Relaxed structures: VMo7N8

In VMo7N8, every Mo atom was replaced by Cr, Zr or W. Each began in the structure of VMo7N8, and the atoms and the lattice relaxed within its symmetry.

VZr7N8 (P-3m1), held on the lattice of VMo7N8, spin-polarized, relaxed in PBEsol (VASP):
{"group": "P-3m1", "cell": {"a": 5.658, "c": 5.582}, "sites": [["N", "2d", "1/3", "2/3", 0.249], ["N", "6i", 0.1603, 0.3205, 0.7613], ["V", "1a", 0, 0, 0], ["Zr", "1b", 0, 0, 0.5], ["Zr", "3e", 0, 0.5, 0], ["Zr", "3f", 0, 0.5, 0.5]]}
